SrPb2SnTe4 (P4/mmm)

The starting structure is a calculated one, made by putting other elements into a structure from the Materials Project or the Crystallography Open Database and relaxing it with the learned potential PET-OMat.

We optimised the atoms and lattice with plane-wave r2SCAN in our DFT code, keeping the symmetry. We then ran G0W0@r2SCAN (VASP) on the result. For comparison we relaxed it with PBEsol (our DFT code).

Computing times, on virtual CPUs of a shared AMD EPYC server
Method | k-points | One run
r2SCAN (our DFT code) | 6×6×2 | 40 s on 1 CPU
PBEsol (our DFT code) | 6×6×2 | 25 s on 1 CPU
mBEEF (VASP) | 6×6×2 | not given
r2SCAN+rVV10 (our DFT code) | 6×6×2 | 29 s on 1 CPU
DD-RSH-CAM (our DFT code) | 3×3×1 | 28 s on 1 CPU
HSE06 (our DFT code) | 5×5×2 | 43 s on 2 CPUs
G0W0@r2SCAN (VASP) | 4×4×1 | not given
evGW0@PBEsol (VASP) | 4×4×1 | not given
One run is the wall time to compute the 8-atom cell from scratch, at fixed geometry with those k-points, plus any analysis of its bands, orbitals and charges, which differs between methods. One run of DD-RSH-CAM (our DFT code) leaves out the run for its permittivity. Semilocal runs correct the energies, forces and stresses of HSE06 (our DFT code) for a coarse k-mesh, and a single run's time leaves them out.

The G0W0@r2SCAN k-mesh misses a band edge, which was reached by a step of 0.14 eV along the r2SCAN bands. Spin-orbit coupling is left out of the properties listed below, though the crystal holds Pb and Te.

The crystal is tetragonal (P4/mmm). Its primitive cell in POSCAR format:
SrPb2SnTe4
1.0
4.6201 0 0
0 4.6201 0
0 0 13.1719
Sr Sn Te Pb
1 1 4 2
Direct
0 0 0
0 0 0.5
0.5 0.5 0
0.5 0.5 0.5
0 0 0.2567
0 0 0.7433
0.5 0.5 0.2534
0.5 0.5 0.7466

Band gap (eV): r2SCAN gives 0.94, G0W0@r2SCAN gives 0.78, PBEsol gives 0.58
Formation energy (eV/atom): r2SCAN gives −0.813, PBEsol gives −0.675
Volume per atom (Å³): r2SCAN gives 35.14, PBEsol gives 33.69
Bulk modulus (GPa): PBEsol gives 42
Harmonic-mean electron mass (m_e): r2SCAN gives 0.151, PBEsol gives 0.127

In r2SCAN the gap is indirect; the valence edge is mainly Te p and Sn s; the conduction edge is mainly Pb p. The self-consistent evGW0@PBEsol in the program VASP gives a band gap of 0.71 eV.

At 0 K, r2SCAN finds it unstable, with imaginary vibration at the zone centre (down to 50i cm⁻¹).